CdPb2Se2Te (Imm2)

This crystal was modelled from MgPb2Se2Te (Imm2; itself made from PbSe by substitution) by replacing Mg by Cd.

Method
Structure relaxed by PBEsol in the program VASP. Also run on that structure: SCAN (VASP). Relaxed separately: the machine-learned potential PET-MAD-S 1.6.

Computing times, on virtual CPUs of a shared server
Method | k-points | One run
PBEsol (VASP) | 9×9×9 | 4 min on 2 CPUs
SCAN (VASP) | 9×9×9 | 4.3 min on 4 CPUs
PET-MAD-S 1.6 | n/a | under 1 s on 1 CPU
One run is the wall time to compute the 6-atom cell from scratch, at fixed geometry with those k-points, plus any analysis of its bands, orbitals and charges, which differs between methods.

A machine-learned potential finds that this structure, once disturbed, distorts and gains at least 6 meV per atom. Spin-orbit coupling is left out of the properties listed below, though the crystal holds Pb and Te.

Structure
The crystal is orthorhombic (Imm2). Its primitive cell in fractional coordinates:
a, b, c = 4.258, 6.21, 7.411 Å; α, β, γ = 114.77°, 106.7°, 90°
Cd 0.6774 0.6774 0.3548
Se 0.3203 0.8203 0.6407
Se 0.6637 0.1637 0.3274
Te 0.0165 0.5165 0.033
Pb 0.9983 0.9983 0.9965
Pb 0.3238 0.3238 0.6476

Cd has 4 Se at 2.80 to 3.11 and 2 Te at 2.96 Å.

Stability
At 0 K, local-orbital PBE in the program CP2K finds it unstable, with imaginary vibration at the zone centre (down to 63i cm⁻¹).

Properties
Property | PBEsol | PET-MAD-S 1.6 | SCAN
Band gap (eV) | 0.08 | n/a | 0.28
Formation energy (eV/atom) | −0.428 | −0.588 | n/a
Volume per atom (Å³) | 28.14 | 29.23 | n/a
Highest TO phonon at Γ (cm⁻¹) | n/a | 138 | n/a